Trigonal NbPt4S6Se4 from first principles

NbPt4S6Se4 was derived from TaSn4S6Se4 (P3m1; itself made from SnS2 by substitution) by replacing Sn by Pt, then replacing Ta by Nb.

Method
The geometry is from r2SCAN+rVV10 (VASP, 500 eV cutoff) under symmetry constraints. Single-point runs followed with the hybrid HSE06 (VASP). Values from rev-vdW-DF2 (VASP) follow a separate relaxation.

Computing times, on virtual CPUs of a shared Intel Xeon server
Method | k-points | One run
r2SCAN+rVV10 (VASP) | 11×11×1 | 3.1 min on 16 CPUs
rev-vdW-DF2 (VASP) | 11×11×1 | 8.7 min on 16 CPUs
OFR2 (VASP) | 11×11×1 | 7.1 min on 2 CPUs
HSE06 (VASP) | 10×10×1 | 66 min on 16 CPUs
One run is the wall time to compute the 15-atom cell from scratch, at fixed geometry with those k-points, plus any analysis of its bands, orbitals and charges, which differs between methods. HSE06 (VASP) takes its exact exchange from every second k-point along each axis.

The formation energy's elemental references include the S8 molecule. HSE06 tends to make a metal's bands too wide and its moments too large, so a GGA is often nearer to measurement. The density of states is a broadened average over interpolated bands, and can be 20% or more from the value at the Fermi level itself.

Structure
The crystal is trigonal (P3m1). Its primitive cell in POSCAR format:
NbPt4S6Se4
1.0
3.5803 0 0
-1.7901 3.1006 0
0 0 27.3032
S Se Pt Nb
6 4 4 1
Direct
0.3333 0.6667 0.0525
0.6667 0.3333 0.1478
0.3333 0.6667 0.2367
0.6667 0.3333 0.548
0.6667 0.3333 0.7639
0.3333 0.6667 0.8528
0.6667 0.3333 0.3404
0.3333 0.6667 0.4419
0.3333 0.6667 0.6595
0.6667 0.3333 0.9573
0 0 0.0074
0 0 0.1922
0 0 0.3911
0 0 0.8084
0 0 0.6

Properties
Method | Formation energy (eV/atom) | Volume per atom (Å³) | Density of states within 0.4 eV of E_F (states/eV per atom)
r2SCAN+rVV10 | −0.593 | 20.21 | 0.20
HSE06 | n/a | n/a | 0.13
rev-vdW-DF2 | −0.531 | 19.68 | 0.27

It has no band gap in r2SCAN+rVV10, and the states at the Fermi level are mainly Nb d. It has none in HSE06 either.